Hexagonal ScTiRu from first principles

ScTiRu was built from ScTiIr (P-62m) by replacing Ir by Ru.

Method
We optimised the atoms and lattice with plane-wave r2SCAN, keeping the symmetry. For comparison we relaxed it with the hybrid HSE06, PBEsol and the hybrid HSE03.

Computing times, on virtual CPUs of a shared AMD EPYC server
Method | k-points | One run
r2SCAN | 6×6×8 | 51 s on 1 CPU
PBEsol | 6×6×8 | 30 s on 1 CPU
HSE03 | 6×6×8 | 58 s on 8 CPUs
HSE06 | 6×6×8 | 56 s on 8 CPUs
One run is the wall time to compute the 9-atom cell from scratch, at fixed geometry with those k-points, plus any analysis of its bands, orbitals and charges, which differs between methods.

HSE06 tends to make a metal's bands too wide and its moments too large, so a GGA is often nearer to measurement. HSE03 tends to make a metal's bands too wide and its moments too large, so a GGA is often nearer to measurement. HSE03 is the screened hybrid HSE with about the range that was first printed for it, which is shorter than HSE06's. The density of states is a broadened average over interpolated bands, and can be 20% or more from the value at the Fermi level itself.

Properties
Property | r2SCAN | HSE06 | PBEsol | HSE03
Formation energy (eV/atom) | −0.424 | −0.469 | −0.370 | n/a
Volume per atom (Å³) | 17.76 | 17.71 | 17.28 | 17.72
Bulk modulus (GPa) | n/a | 133 | 134 | n/a
Density of states at E_F (states/eV per atom) | 1.12 | 0.82 | 1.16 | 0.93
Shear modulus (GPa) | n/a | 26 | 31 | n/a
Debye temperature from elasticity (K) | n/a | 267 | 292 | n/a
Highest phonon at Γ (cm⁻¹) | n/a | n/a | 293 | n/a

It has no band gap in r2SCAN, and the states at the Fermi level are mainly Ti d and Sc d. It has none in HSE03 or HSE06 either.

Stability
At 0 K, r2SCAN finds no imaginary vibration in a supercell of 108 atoms.

Structure
The crystal is hexagonal (P-62m). Its primitive cell in POSCAR format:
ScTiRu
1.0
6.5179 0 0
-3.2589 5.6446 0
0 0 4.3448
Sc Ti Ru
3 3 3
Direct
0 0.577 0
0.577 0 0
0.423 0.423 0
0 0.2519 0.5
0.2519 0 0.5
0.7481 0.7481 0.5
0 0 0
0.6667 0.3333 0.5
0.3333 0.6667 0.5